Zr3MoRu2Si3 (Amm2)

The starting structure is that of ZrRuSi (P-62m), with 1/3 of the Ru replaced by Mo in one ordered arrangement.

How was it computed?
r2SCAN: meta-GGA DFT (VASP), gave the structure
MACE-MPA-0: machine-learned potential, relaxed for itself

Computing times, on virtual CPUs of a shared Intel Xeon server
Method | k-points | One run
r2SCAN (VASP) | 10×6×6 | 2 min on 6 CPUs
MACE-MPA-0 | n/a | under 1 s on 1 CPU
One run is the wall time to compute the 9-atom cell from scratch, at fixed geometry with those k-points, plus any analysis of its bands, orbitals and charges, which differs between methods.

The density of states is a broadened average over interpolated bands, and can be 20% or more from the value at the Fermi level itself.

What does the calculation predict?
Property | Method and value
Formation energy (eV/atom) | r2SCAN gives −0.927, MACE-MPA-0 gives −0.874
Volume per atom (Å³) | r2SCAN gives 16.10, MACE-MPA-0 gives 16.29
Bulk modulus (GPa) | MACE-MPA-0 gives 195
Density of states at E_F (states/eV per atom) | r2SCAN gives 0.32

It has no band gap in r2SCAN, and the states at the Fermi level are mainly Ru d and Zr d.

What is known of its stability?
At 0 K, MACE-MPA-0 finds it unstable, with imaginary vibration in a supercell of 72 atoms (down to 53i cm⁻¹).

Where are the atoms?
The crystal is orthorhombic (Amm2). Its primitive cell in fractional coordinates:
a, b, c = 3.5, 6.887, 6.887 Å; α, β, γ = 119.22°, 90°, 90°
Si 0.5 0.9929 0.9929
Si 0 0.6702 0.334
Si 0 0.334 0.6702
Zr 0.5 0.4091 0.0057
Zr 0.5 0.5908 0.5908
Zr 0.5 0.0057 0.4091
Mo 0 0.2484 0.2484
Ru 0 0.9993 0.7497
Ru 0 0.7497 0.9993